Crystal record: BaSrSO (I-4m2)

This crystal was modelled from BaO (Fm-3m) by replacing 50% of the Ba by Ca in an ordered pattern, then replacing Ca by Sr, then replacing 50% of the O by S in an ordered pattern.

How was it computed?
The geometry is from HSE06 (our DFT code, 420 eV cutoff) under symmetry constraints. Values from r2SCAN (our DFT code) and the machine-learned potential MACE-MPA-0+D3(BJ) follow a separate relaxation.

Computing times, on virtual CPUs of a shared AMD EPYC server
Method | k-points | One run
HSE06 (our DFT code) | 5×5×5 | 84 s on 2 CPUs
r2SCAN (our DFT code) | 5×5×5 | 37 s on 1 CPU
r2SCAN+rVV10 (our DFT code) | 5×5×5 | 27 s on 1 CPU
DSH (our DFT code) | 3×3×3 | 78 s on 1 CPU
MACE-MPA-0+D3(BJ) | n/a | under 1 s on 1 CPU
One run is the wall time to compute the 8-atom cell from scratch, at fixed geometry with those k-points, plus any analysis of its bands, orbitals and charges, which differs between methods. One run of DSH (our DFT code) leaves out the run for its permittivity.

A machine-learned potential finds that this structure, once disturbed, distorts and gains at least 46 meV per atom.

Where are the atoms?
{"space_group": "I-4m2 (No. 119)", "abc_angstrom": [5.956, 5.956, 11.307], "angles": [90, 90, 90], "sites": [["O", "2a", 0, 0, 0], ["S", "2b", 0, 0, 0.5], ["S", "2d", 0.5, 0, 0.25], ["O", "2c", 0, 0.5, 0.25], ["Sr", "4e", 0, 0, 0.2237], ["Ba", "4f", 0, 0.5, 0.0259]]}

What does the calculation predict?
Band gap (eV): HSE06 gives 3.11, r2SCAN gives 2.49
Volume per atom (Å³): HSE06 gives 25.07, r2SCAN gives 25.19, MACE-MPA-0+D3(BJ) gives 24.74
Harmonic-mean electron mass (m_e): r2SCAN gives 0.475

In HSE06 the gap is indirect. The hybrid DSH in our DFT code disagrees on the band gap, giving 4.03 eV. LDA in the program VASP disagrees on the band gap, giving 1.67 eV.

What is known of its stability?
At 0 K, HSE06 finds a vibration that is very soft or unstable.